Relaxed structures: In2AlAsSb2

In In2AlAsSb2 at 2 GPa, every Sb atom was replaced by P or Bi. Each began in the structure of In2AlAsSb2, and the atoms and the lattice relaxed at 2 GPa within its symmetry.

In2AlAsP2 (P3m1), at 2 GPa, relaxed in PBEsol (VASP):
{"group": "P3m1", "cell": {"a": 4.065, "c": 10.002}, "sites": [["Al", "1b", "1/3", "2/3", 0.3407], ["As", "1b", "1/3", "2/3", 0.0983], ["In", "1a", 0, 0, 0.9982], ["In", "1c", "2/3", "1/3", 0.6595], ["P", "1a", 0, 0, 0.7475], ["P", "1c", "2/3", "1/3", 0.4059]]}

In2AlAsBi2 (P3m1), at 2 GPa, relaxed in PBEsol (VASP):
{"group": "P3m1", "cell": {"a": 4.45, "c": 10.912}, "sites": [["Al", "1b", "1/3", "2/3", 0.3164], ["As", "1b", "1/3", "2/3", 0.0929], ["Bi", "1a", 0, 0, 0.7617], ["Bi", "1c", "2/3", "1/3", 0.3972], ["In", "1a", 0, 0, 0.0237], ["In", "1c", "2/3", "1/3", 0.6582]]}
